Relaxed structures from a DFT study of C on Hf's site in HfO2 (Pca21)

They can include metastable forms and reference structures, such as a clean host or a free molecule. Learned potentials proposed many of the starting structures, and made any amorphous part.

A periodic cell (CHf31O64, charge -4), relaxed in DD-RSH-CAM:
96
Lattice="10.4923 0 0 5.2462 -10.0601 0 5.2462 0 -10.1175" pbc="T T T"
Hf 13.096 -6.315 -10.082
Hf 15.868 -3.91 -10.096
Hf 10.633 -3.812 -10.083
Hf 18.678 -6.272 -9.967
C 10.612 -6.902 -9.849
O 14.482 -9.87 -8.912
O 17.139 -5.269 -8.878
O 11.814 -0.217 -8.903
O 19.596 -9.927 -8.824
O 11.908 -5.075 -8.813
O 14.521 -4.897 -8.829
O 9.192 -4.688 -8.809
O 6.671 -0.283 -8.79
O 13.852 -2.237 -8.361
O 16.388 -7.938 -8.29
O 13.701 -7.239 -8.282
O 5.927 -2.891 -8.3
O 11.203 -2.813 -8.308
O 8.559 -2.154 -8.273
O 8.467 -7.146 -8.113
Hf 5.069 -1.089 -7.687
Hf 12.863 -8.964 -7.575
Hf 18.184 -8.958 -7.63
O 11.087 -8.069 -7.582
Hf 10.314 -6.244 -7.595
Hf 15.546 -6.234 -7.604
Hf 7.671 -3.849 -7.602
Hf 12.97 -3.842 -7.567
Hf 10.275 -1.166 -7.633
O 14.332 -9.899 -6.363
O 11.721 -0.214 -6.395
O 9.092 -9.88 -6.326
O 11.719 -5.255 -6.3
O 6.424 -5.223 -6.347
O 9.077 -4.851 -6.318
O 14.319 -4.863 -6.316
O 6.472 -0.277 -6.278
O 7.171 -7.925 -5.789
O 15.04 -7.196 -5.788
O 7.171 -2.895 -5.754
O 12.401 -2.875 -5.77
O 4.521 -2.197 -5.834
O 9.798 -2.184 -5.785
O 9.8 -7.124 -5.63
O 12.547 -8.008 -5.522
Hf 10.692 -8.855 -5.119
Hf 15.917 -8.915 -5.115
Hf 8.05 -6.245 -5.059
Hf 5.412 -3.836 -5.086
Hf 8.047 -1.191 -5.054
Hf 13.303 -1.192 -5.066
Hf 13.288 -6.22 -5.023
Hf 10.656 -3.877 -5.037
O 11.867 -0.2 -3.906
O 9.308 -9.919 -3.843
O 14.533 -9.875 -3.85
O 6.667 -5.218 -3.796
O 11.923 -5.221 -3.783
O 14.553 -4.861 -3.807
O 9.281 -4.845 -3.774
O 6.662 -0.212 -3.784
O 5.958 -7.88 -3.37
O 8.583 -7.228 -3.3
O 5.936 -2.865 -3.278
O 3.324 -2.205 -3.273
O 8.579 -2.217 -3.297
O 11.173 -7.913 -3.191
O 13.858 -7.185 -3.172
O 11.199 -2.876 -3.238
Hf 7.677 -8.937 -2.554
Hf 5.139 -6.202 -2.621
Hf 12.947 -8.905 -2.542
Hf 10.269 -6.238 -2.488
Hf 12.913 -3.874 -2.458
Hf 7.698 -3.845 -2.506
Hf 5.077 -1.164 -2.538
Hf 10.329 -1.145 -2.484
O 14.189 -10.056 -1.418
O 1.394 -0.409 -1.43
O 9.133 -9.869 -1.307
O 6.367 -5.171 -1.272
O 11.625 -5.179 -1.299
O 6.416 -0.157 -1.284
O 3.83 -4.946 -1.249
O 8.97 -4.899 -1.246
O 7.366 -7.875 -0.986
O 4.712 -7.304 -0.751
O 7.114 -2.823 -0.755
O 4.493 -2.185 -0.75
O 12.493 -7.908 -0.659
O 9.837 -7.166 -0.662
O 9.778 -2.235 -0.741
O 1.931 -2.934 -0.649
Hf 10.638 -8.883 -0.026
Hf 2.714 -1.12 -0.033
Hf 8.049 -1.133 -0.012
